Orthorhombic Cd2Sn2SSe3 from first principles

This crystal was built from Pb2Sn2SSe3 (Pmm2; itself made from PbSe by substitution) by replacing Pb by Cd.

Structure relaxed by r2SCAN in our DFT code. Relaxed separately: PBEsol (our DFT code) and the machine-learned potential MACE-MPA-0.

Computing times, on virtual CPUs of a shared AMD EPYC server
Method | k-points | One run
r2SCAN (our DFT code) | 6×4×3 | 59 s on 1 CPU
r2SCAN (VASP) | 6×4×3 | not given
PBEsol (our DFT code) | 6×4×3 | 32 s on 1 CPU
MS2 (GPAW) | 6×4×3 | not given
MN15-L (VASP) | 6×4×3 | not given
HISS (our DFT code) | 4×3×2 | 1.7 min on 1 CPU
MACE-MPA-0 | n/a | under 1 s on 1 CPU
One run is the wall time to compute the 8-atom cell from scratch, at fixed geometry with those k-points, plus any analysis of its bands, orbitals and charges, which differs between methods. Semilocal runs correct the energies, forces and stresses of HISS (our DFT code) for a coarse k-mesh, and a single run's time leaves them out.

The formation energy's elemental references include the S8 molecule.

Method | Formation energy (eV/atom) | Volume per atom (Å³) | Highest TO phonon at Γ (cm⁻¹)
r2SCAN | −0.520 | 24.62 | 185
PBEsol | −0.451 | 23.77 | 183
MACE-MPA-0 | −0.457 | 25.12 | 168

It has no band gap in r2SCAN.

At 0 K, r2SCAN finds it unstable, with imaginary vibration at the zone centre (down to 111i cm⁻¹).

The crystal is orthorhombic (Pmm2). Its primitive cell in extended XYZ format, in Å:
8
Lattice="0 4.0958 0 5.888 0 0 0 0 -8.1681" pbc="T T T"
S 0 2.048 -2.21
Se 2.944 0 -8.051
Se 0 2.048 -6.039
Se 2.944 0 -4.19
Sn 0 0 -8.146
Sn 2.944 2.048 -2.099
Cd 2.944 2.048 -6.117
Cd 0 0 -3.988

Sn has 2 S at 2.95 to 3.03 and 4 Se at 2.93 to 3.02 Å.